Trigonal AlBNAs from first principles

AlBNAs was built from GaBNP (P3m1; itself made from BN by substitution) by replacing Ga by Al, then replacing P by As.

We optimised the atoms and lattice with plane-wave PBE in our DFT code, keeping the symmetry. We then ran G0W0@PBE (VASP) and mBJ (VASP) on the result. For comparison we relaxed it with the machine-learned potential MACE-MPA-0.

Computing times, on virtual CPUs of a shared Intel Xeon (Granite Rapids) server
Method | k-points | One run
PBE (our DFT code) | 11×11×6 | 15 s on 1 CPU
mBJ (VASP) | 11×11×6 | not given
PBE0@PBE (GPAW) | 6×6×3 | not given
G0W0@PBE (VASP) | 5×5×3 | not given
MACE-MPA-0 | n/a | under 1 s on 1 CPU
One run is the wall time to compute the 4-atom cell from scratch, at fixed geometry with those k-points, plus any analysis of its bands, orbitals and charges, which differs between methods.

The G0W0@PBE gap is rough, as its k-mesh is coarse.

data_AlBNAs
_symmetry_space_group_name_H-M 'P3m1'
_symmetry_Int_Tables_number 156
_cell_length_a 3.266
_cell_length_b 3.266
_cell_length_c 5.454
_cell_angle_alpha 90
_cell_angle_beta 90
_cell_angle_gamma 120
loop_
_atom_site_label
_atom_site_fract_x
_atom_site_fract_y
_atom_site_fract_z
B1 0 0 0.4438
N1 0 0 0.1511
As1 0.3333 0.6667 0.5982
Al1 0.3333 0.6667 0.0569

Al has 3 N at 1.95 Å; B has 3 As at 2.06 and 1 N at 1.60 Å.

At 0 K, PBE finds no imaginary vibration at the zone centre.

Band gap (eV): PBE gives 0.38, G0W0@PBE gives 1.29, mBJ gives 1.13
Formation energy (eV/atom): PBE gives −0.535, MACE-MPA-0 gives −0.586
Volume per atom (Å³): PBE gives 12.59, MACE-MPA-0 gives 12.72
Bulk modulus (GPa): PBE gives 145, MACE-MPA-0 gives 118
Harmonic-mean electron mass (m_e): PBE gives 0.256, mBJ gives 0.284
Harmonic-mean hole mass (m_e): PBE gives 0.32, mBJ gives 0.33

In PBE the gap is direct; the valence edge is mainly As p and B p; the conduction edge is mainly Al s and N s. The hybrid PBE0@PBE in the program GPAW disagrees on the band gap, giving 1.72 eV.